Relaxed structures: NiSi

In NiSi, every Ni atom was replaced by Co, Pd or Hf. Each began in the structure of NiSi, and the atoms and the lattice relaxed within its symmetry.

PdSi (Pnma), held on the lattice of NiSi, relaxed in PBE:
{"group": "Pnma", "cell": {"a": 5.145, "b": 3.389, "c": 5.607}, "sites": [["Pd", "4c", 0.0154, 0.25, 0.8182], ["Si", "4c", 0.1632, 0.25, 0.4168]]}
